Relaxed structures: Mg3VO4

In Mg3VO4, every Mg atom was replaced by Be, Ca or Sr. Each began in the structure of Mg3VO4, and the atoms and the lattice relaxed within its symmetry.

Mg3VO4 (Pm-3m), spin-polarized, relaxed in PBEsol:
{"group": "Pm-3m", "cell": {"a": 4.222}, "sites": [["Mg", "3c", 0, 0.5, 0.5], ["O", "1b", 0.5, 0.5, 0.5], ["O", "3d", 0, 0, 0.5], ["V", "1a", 0, 0, 0]]}
